Computed properties of Zn2As3I (C2/c)

This crystal was modelled from Hg2As3I (Cc; itself made from Cd2As3I by substitution) by replacing Hg by Zn.

We optimised the atoms and lattice with plane-wave PBE in VASP, keeping the symmetry. We then ran the hybrid HSE06@PBE (GPAW) on the result. For comparison we relaxed it with the machine-learned potential PET-MAD-S 1.6.

Computing times, on virtual CPUs of a shared server
Method | k-points | One run
PBE (VASP) | 4×4×3 | not given
GLLB-SC (GPAW) | 4×4×3 | 2.9 min on 2 CPUs
HSE06@PBE (GPAW) | 2×2×2 | 2 min on 2 CPUs
PET-MAD-S 1.6 | n/a | under 1 s on 1 CPU
One run is the wall time to compute the 12-atom cell from scratch, at fixed geometry with those k-points, plus any analysis of its bands, orbitals and charges, which differs between methods.

The HSE06@PBE k-mesh misses a band edge, which was reached by a step of 0.37 eV along the PBE bands. Spin-orbit coupling is left out of the properties listed below, though the crystal holds I. The formation energy's elemental references include the I2 molecule. In PBE, the conduction edge lies off the points of symmetry and was only roughly located, which at times puts the electron mass 10% or more off.

Property | Method and value
Band gap (eV) | PBE gives 0.95, HSE06@PBE gives 1.59
Formation energy (eV/atom) | PBE gives −0.247, PET-MAD-S 1.6 gives −0.319
Volume per atom (Å³) | PBE gives 24.35, PET-MAD-S 1.6 gives 23.66
Harmonic-mean electron mass (m_e) | PBE gives 0.241
Harmonic-mean hole mass (m_e) | PBE gives 0.47

In PBE the gap is indirect; the valence edge is mainly As p and I p; the conduction edge is mainly As p, Zn s and As s.

At 0 K, PET-MAD-S 1.6 finds it unstable, with imaginary vibration in a supercell of 48 atoms (down to 26i cm⁻¹).

data_Zn2As3I
_symmetry_space_group_name_H-M 'C2/c'
_symmetry_Int_Tables_number 15
_cell_length_a 8.09
_cell_length_b 9.375
_cell_length_c 7.82
_cell_angle_alpha 90
_cell_angle_beta 99.89
_cell_angle_gamma 90
loop_
_atom_site_label
_atom_site_fract_x
_atom_site_fract_y
_atom_site_fract_z
As1 0.3675 0.047 0.0334
As2 0 0.7261 0.25
I1 0 0.1434 0.25
Zn1 0.2367 0.361 0.275

Zn has 3 As at 2.51 to 2.56 and 1 I at 2.78 Å.